Computed properties of WCu12 (Im-3)

WCu12 was derived from WAl12 (Im-3) by replacing Al by Cu.

PBEsol: plane-wave DFT (VASP), gave the structure
SevenNet-l3i5: machine-learned potential, relaxed for itself

Computing times, on virtual CPUs of a shared Intel Xeon server
Method | k-points | One run
PBEsol (VASP) | 6×6×6 | not given
r2SCAN (GPAW) | 6×6×6 | 8.8 min on 8 CPUs
SevenNet-l3i5 | n/a | under 1 s on 1 CPU
One run is the wall time to compute the 13-atom cell from scratch, at fixed geometry with those k-points, plus any analysis of its bands, orbitals and charges, which differs between methods.

The density of states is a broadened average over interpolated bands, and can be 20% or more from the value at the Fermi level itself.

{"space_group": "Im-3 (No. 204)", "abc_angstrom": [6.848, 6.848, 6.848], "angles": [90, 90, 90], "sites": [["Cu", "24g", 0, 0.3167, 0.1855], ["W", "2a", 0, 0, 0]]}

At 0 K, SevenNet-l3i5 finds it unstable against strain. In PBEsol it is unstable against its elements.

Property | PBEsol | SevenNet-l3i5
Formation energy (eV/atom) | 0.289 | 0.260
Volume per atom (Å³) | 12.35 | 12.59
Density of states within 0.4 eV of E_F (states/eV per atom) | 0.53 | n/a

It has no band gap in PBEsol, and the states at the Fermi level are mainly Cu d and W d.